Mg2CdZn3S6 (P3m1)

Mg2CdZn3S6 was built from Mg2CdZn3O6 (P3m1; itself made from ZnO by substitution) by replacing O by S.

Method
PBEsol: plane-wave DFT (VASP), gave the structure
HSE06@PBE: hybrid DFT (GPAW), at the PBEsol geometry
MACE-MPA-0: machine-learned potential, relaxed for itself

Computing times, on virtual CPUs of a shared server
Method | k-points | One run
PBEsol (VASP) | 7×7×1 | not given
mBJ (VASP) | 7×7×1 | not given
HSE06@PBE (GPAW) | 4×4×1 | 3 min on 4 CPUs
MACE-MPA-0 | n/a | under 1 s on 1 CPU
One run is the wall time to compute the 12-atom cell from scratch, at fixed geometry with those k-points, plus any analysis of its bands, orbitals and charges, which differs between methods.

The formation energy's elemental references include the S8 molecule.

Structure
The crystal is trigonal, P3m1 (No. 156), with a = 3.905 Å, c = 19.285 Å. Its sites are S 1a (0, 0, 0.7146), 1b (1/3, 2/3, 0.8723), 1a (0, 0, 0.3716), 1b (1/3, 2/3, 0.5438), 1a (0, 0, 0.0304), 1b (1/3, 2/3, 0.2141); Mg 1a (0, 0, 0.4988), 1b (1/3, 2/3, 0.6704); Zn 1a (0, 0, 0.8350), 1b (1/3, 2/3, 0.9931), 1b (1/3, 2/3, 0.3342); Cd 1a (0, 0, 0.1610). Mg has 4 S at 2.41 to 2.45 Å; Zn has 4 S at 2.32 to 2.37 Å; Cd has 4 S at 2.48 to 2.52 Å.

Properties
Property | Method and value
Band gap (eV) | PBEsol gives 1.74, HSE06@PBE gives 2.87
Formation energy (eV/atom) | PBEsol gives −0.960, MACE-MPA-0 gives −0.972
Volume per atom (Å³) | PBEsol gives 21.23, MACE-MPA-0 gives 22.18
Bulk modulus (GPa) | MACE-MPA-0 gives 60
Harmonic-mean electron mass (m_e) | PBEsol gives 0.195
Harmonic-mean hole mass (m_e) | PBEsol gives 0.58

In PBEsol the gap is direct; the valence edge is mainly S p; the conduction edge is mainly S s and Zn s. mBJ in the program VASP disagrees on the harmonic-mean electron mass, giving 0.343 m_e.

Stability
At 0 K, MACE-MPA-0 finds no imaginary vibration in a supercell of 48 atoms.